Relaxed structures: Mg5Al3

In Mg5Al3, every Mg atom was replaced by Zn, Ag, Cd or Hg. Each began in the structure of Mg5Al3, and the atoms and the lattice relaxed within its symmetry.

Ag5Al3 (C2), relaxed in LDA (GPAW):
{"group": "C2", "cell": {"a": 5.569, "b": 8.067, "c": 6.201, "beta": 116.35}, "sites": [["Ag", "2a", 0, 0.5005, 0], ["Ag", "4c", 0.1317, 0.2499, 0.7644], ["Ag", "4c", 0.2434, 0, 0.4868], ["Al", "2a", 0, 0.9999, 0], ["Al", "4c", 0.1224, 0.7499, 0.7453]]}

Ag5Al3 (C2), held on the lattice of Mg5Al3, relaxed in LDA (GPAW):
{"group": "C2", "cell": {"a": 5.981, "b": 8.617, "c": 6.645, "beta": 116.01}, "sites": [["Ag", "2a", 0, 0.5027, 0], ["Ag", "4c", 0.1289, 0.2499, 0.7638], ["Ag", "4c", 0.2413, 0.9991, 0.4823], ["Al", "2a", 0, 0.0006, 0], ["Al", "4c", 0.1227, 0.7494, 0.7461]]}
